Relaxed structures: SrS

In SrS, a fraction x of the S atoms was replaced by Se. Every composition used one cell of 8 atoms with 4 of these sites, and the atoms and the lattice relaxed.

SrS (Fm-3m), relaxed in OFR2 (VASP):
{"group": "Fm-3m", "cell": {"a": 5.981}, "sites": [["S", "4b", 0, 0, 0.5], ["Sr", "4a", 0, 0, 0]]}

SrS (Fm-3m), relaxed in WC (SIESTA):
{"group": "Fm-3m", "cell": {"a": 5.99}, "sites": [["S", "4b", 0, 0, 0.5], ["Sr", "4a", 0, 0, 0]]}

Sr4SeS3 (Pm-3m), relaxed in OFR2 (VASP):
{"group": "Pm-3m", "cell": {"a": 6.04}, "sites": [["S", "3d", 0, 0, 0.5], ["Se", "1b", 0.5, 0.5, 0.5], ["Sr", "1a", 0, 0, 0], ["Sr", "3c", 0, 0.5, 0.5]]}

Sr4SeS3 (Pm-3m), relaxed in WC (SIESTA):
{"group": "Pm-3m", "cell": {"a": 6.049}, "sites": [["S", "3d", 0, 0, 0.5], ["Se", "1b", 0.5, 0.5, 0.5], ["Sr", "1a", 0, 0, 0], ["Sr", "3c", 0, 0.5, 0.5]]}

Sr2SeS (P4/mmm), relaxed in OFR2 (VASP):
{"group": "P4/mmm", "cell": {"a": 4.311, "c": 6.096}, "sites": [["S", "1c", 0.5, 0.5, 0], ["Se", "1b", 0, 0, 0.5], ["Sr", "1a", 0, 0, 0], ["Sr", "1d", 0.5, 0.5, 0.5]]}

Sr2SeS (P4/mmm), relaxed in WC (SIESTA):
{"group": "P4/mmm", "cell": {"a": 4.318, "c": 6.106}, "sites": [["S", "1c", 0.5, 0.5, 0], ["Se", "1b", 0, 0, 0.5], ["Sr", "1a", 0, 0, 0], ["Sr", "1d", 0.5, 0.5, 0.5]]}

Sr4Se3S (Pm-3m), relaxed in r2SCAN (VASP):
{"group": "Pm-3m", "cell": {"a": 6.223}, "sites": [["S", "1a", 0, 0, 0], ["Se", "3c", 0, 0.5, 0.5], ["Sr", "1b", 0.5, 0.5, 0.5], ["Sr", "3d", 0, 0, 0.5]]}

Sr4Se3S (Pm-3m), relaxed in OFR2 (VASP):
{"group": "Pm-3m", "cell": {"a": 6.15}, "sites": [["S", "1a", 0, 0, 0], ["Se", "3c", 0, 0.5, 0.5], ["Sr", "1b", 0.5, 0.5, 0.5], ["Sr", "3d", 0, 0, 0.5]]}

Sr4Se3S (Pm-3m), relaxed in WC (SIESTA):
{"group": "Pm-3m", "cell": {"a": 6.162}, "sites": [["S", "1a", 0, 0, 0], ["Se", "3c", 0, 0.5, 0.5], ["Sr", "1b", 0.5, 0.5, 0.5], ["Sr", "3d", 0, 0, 0.5]]}

SrSe (Fm-3m), relaxed in r2SCAN (VASP):
{"group": "Fm-3m", "cell": {"a": 6.278}, "sites": [["Se", "4b", 0, 0, 0.5], ["Sr", "4a", 0, 0, 0]]}

SrSe (Fm-3m), relaxed in OFR2 (VASP):
{"group": "Fm-3m", "cell": {"a": 6.202}, "sites": [["Se", "4b", 0, 0, 0.5], ["Sr", "4a", 0, 0, 0]]}
